Fe4Al13Si4 (F-43m)

The starting structure is that of Cr4Al13Si4 (F-43m), with Cr replaced by Fe.

VASP relaxed the atoms and the lattice in PBE, with PBE PAW potentials (Al, Si, Fe_pv), a 520 eV cutoff, Gaussian smearing of 0.1 eV and 4×4×4 k-points along the computed cell's own vectors. The spins are collinear and spin–orbit coupling is left out, so no moment has an orbital part. An atom's moment is the part within a sphere round it, so the atoms' moments needn't add up to the cell's.

Computing times, on virtual CPUs of a shared Intel Xeon server
Method | k-points | Work | Runs | Total CPU time
PBE (VASP) | 4×4×4 | 1 cell of 21 atoms, relaxed | 5 | 40 min
A total includes any relaxation, mostly from another method's geometry, and further runs for band edges, spin states, other properties or references, whose cells and meshes can differ.

The PBE formation energy is against the pure elements, each relaxed by the same method, and has no fitted corrections. In a test on known compounds, such values lay typically 0.05 eV per atom from measured enthalpies, and over 0.18 in one case of ten. It doesn't show whether the crystal is stable against other compounds.

The crystal is cubic, F-43m (No. 216), with a = 10.754 Å. These and the sites are of the conventional cell, and the computed one has 21 atoms.

Element | Site | Position | Spin moment in PBE (μB)
Al | 4c | 1/4, 1/4, 1/4 | 0.00
Al | 24g | 0.0526, 1/4, 3/4 | 0.00
Al | 24f | 0, 0, 0.3098 | 0.00
Si | 16e | 0.1192, 0.1192, 0.1192 | 0.00
Fe | 16e | 0.0964, 0.0964, 0.9036 | 0.00

Property | Method and value
Net spin moment of the 21-atom cell | PBE gives 0.00 μB
Formation energy | PBE gives −0.222 eV/atom
Volume | PBE gives 14.80 Å³ per atom

In PBE the state given has no atom with a moment of 0.1 μB or more, and no gap or one of under 0.1 eV. Its spins started with sizes of 3 μB on Fe. The crystal was first relaxed from a start with parallel spins, and two other patterns of signs were then tried at that geometry. Both ended with much the same moments as the first. An order that wasn't tried may lie lower. The relaxation kept the symmetry of the atoms and their starting spins. Any distortions of under 0.02 Å were then averaged out.